Computed properties of AgAuInGaSe4 (I-4)

This crystal was built from AgCuInGaSe4 (I-4) by replacing Cu by Au.

How was it computed?
Our DFT code relaxed the cell in r2SCAN, with our DFT code's soft PAW datasets, plane waves to 500 eV, Gaussian smearing of 0.02 eV. A copy was also relaxed with the hybrid HSE06 (VASP) and PBEsol (our DFT code).

Computing times, on virtual CPUs of a shared AMD EPYC server
Method | k-points | One run
r2SCAN (our DFT code) | 6×6×6 | 98 s on 1 CPU
PBEsol (our DFT code) | 6×6×6 | 62 s on 1 CPU
LAK (VASP) | 6×6×6 | not given
TPSSh (VASP) | 3×3×3 | not given
HSE06 (VASP) | 3×3×3 | not given
One run is the wall time to compute the 8-atom cell from scratch, at fixed geometry with those k-points, plus any analysis of its bands, orbitals and charges, which differs between methods. Semilocal runs correct the energies, forces and stresses of TPSSh (VASP) and HSE06 (VASP) for a coarse k-mesh, and a single run's time leaves them out.

A machine-learned potential finds that this structure, once disturbed, distorts and gains at least 8 meV per atom. The HSE06 k-mesh is coarse, which can put its gap about 0.1 eV off.

Where are the atoms?
The crystal is tetragonal (I-4). Its primitive cell in POSCAR format:
AgAuInGaSe4
1.0
-3.0211 3.0211 5.751
3.0211 -3.0211 5.751
3.0211 3.0211 -5.751
Au Ga Se Ag In
1 1 4 1 1
Direct
0.25 0.75 0.5
0.5 0.5 0
0.1465 0.6147 0.0006
0.3853 0.3859 0.5317
0.6141 0.1458 0.9994
0.8542 0.8535 0.4683
0 0 0
0.75 0.25 0.5

In has 4 Se at 2.62 Å; Ga has 4 Se at 2.43 Å; Ag has 4 Se at 2.66 Å.

What is known of its stability?
At 0 K, r2SCAN finds a vibration that is very soft or unstable.

What does the calculation predict?
Property | Method and value
Band gap (eV) | r2SCAN gives 0.06, HSE06 gives 0.63, PBEsol gives 0.00
Formation energy (eV/atom) | r2SCAN gives −0.458, HSE06 gives −0.491, PBEsol gives −0.330
Volume per atom (Å³) | r2SCAN gives 26.24, HSE06 gives 26.35, PBEsol gives 25.67
Harmonic-mean electron mass (m_e) | HSE06 gives 0.066
Harmonic-mean hole mass (m_e) | HSE06 gives 0.19
Highest TO phonon at Γ (cm⁻¹) | r2SCAN gives 233, PBEsol gives 229

The r2SCAN gap is so narrow that the bands may be crossed or inverted.